Relaxed structures: Co3PdSi4

The amount of Ga in Co3PdSi4 was varied, by putting it in place of one Si atom (next to 6 Co, 1 Pd and 6 Si) in cells of 32, 16 and 8 atoms. In each cell the atoms and the lattice relaxed.

Co3PdSi4 (R3), relaxed in LAK (VASP):
{"group": "R3", "cell": {"a": 6.372, "c": 7.955}, "sites": [["Co", "9b", 0.0297, 0.7648, 0.6154], ["Pd", "3a", 0, 0, 0.1439], ["Si", "3a", 0, 0, 0.832], ["Si", "9b", 0.0994, 0.4044, 0.0593]]}

Ga substituting for Si (next to 6 Co, 1 Pd and 6 Si) in Co3PdSi4 (R3), 6.25% Ga, relaxed in PBEsol (our DFT code):
{"group": "R3", "cell": {"a": 12.658, "c": 7.904}, "sites": [["Co", "9b", 0.014, 0.6326, 0.3846], ["Co", "9b", 0.0151, 0.1366, 0.3914], ["Co", "9b", 0.0334, 0.2138, 0.718], ["Co", "9b", 0.1772, 0.4606, 0.7136], ["Ga", "3a", 0, 0, 0.1684], ["Pd", "3a", 0, 0, 0.8536], ["Pd", "9b", 0.0019, 0.5016, 0.8559], ["Si", "9b", 0.0011, 0.5013, 0.1679], ["Si", "9b", 0.0496, 0.8488, 0.9399], ["Si", "9b", 0.0501, 0.3491, 0.9398], ["Si", "9b", 0.133, 0.1173, 0.6078], ["Si", "9b", 0.1535, 0.7032, 0.9406]]}

Ga substituting for Si (next to 6 Co, 1 Pd and 6 Si) in Co3PdSi4 (R3), 12.5% Ga, relaxed in PBEsol (our DFT code):
{"group": "R3", "cell": {"a": 6.339, "c": 15.858}, "sites": [["Co", "9b", 0.017, 0.2548, 0.191], ["Co", "9b", 0.0299, 0.273, 0.6946], ["Ga", "3a", 0, 0, 0.5839], ["Pd", "3a", 0, 0, 0.427], ["Pd", "3a", 0, 0, 0.9282], ["Si", "3a", 0, 0, 0.0838], ["Si", "9b", 0.0971, 0.6935, 0.9702], ["Si", "9b", 0.1022, 0.7012, 0.4699]]}

Ga substituting for Si (next to 6 Co, 1 Pd and 6 Si) in Co3PdSi4 (R3), 25% Ga, relaxed in PBEsol (our DFT code):
{"group": "R3", "cell": {"a": 6.357, "c": 7.994}, "sites": [["Co", "9b", 0.0161, 0.7559, 0.6136], ["Ga", "3a", 0, 0, 0.8342], ["Pd", "3a", 0, 0, 0.1447], ["Si", "9b", 0.1004, 0.4019, 0.0601]]}

Ga substituting for Si (next to 6 Co, 1 Pd and 6 Si) in Co3PdSi4 (R3), 25% Ga, relaxed in LAK (VASP):
{"group": "R3", "cell": {"a": 6.418, "c": 8.11}, "sites": [["Co", "9b", 0.0147, 0.7565, 0.6136], ["Ga", "3a", 0, 0, 0.8344], ["Pd", "3a", 0, 0, 0.1445], ["Si", "9b", 0.1015, 0.4033, 0.0601]]}

Ga substituting for Si (next to 6 Co, 1 Pd and 6 Si) in Co3PdSi4 (R3), 25% Ga, relaxed in PBE (CP2K):
{"group": "R3", "cell": {"a": 6.446, "c": 8.118}, "sites": [["Co", "9b", 0.0132, 0.7546, 0.6138], ["Ga", "3a", 0, 0, 0.8337], ["Pd", "3a", 0, 0, 0.1437], ["Si", "9b", 0.1017, 0.4025, 0.0604]]}
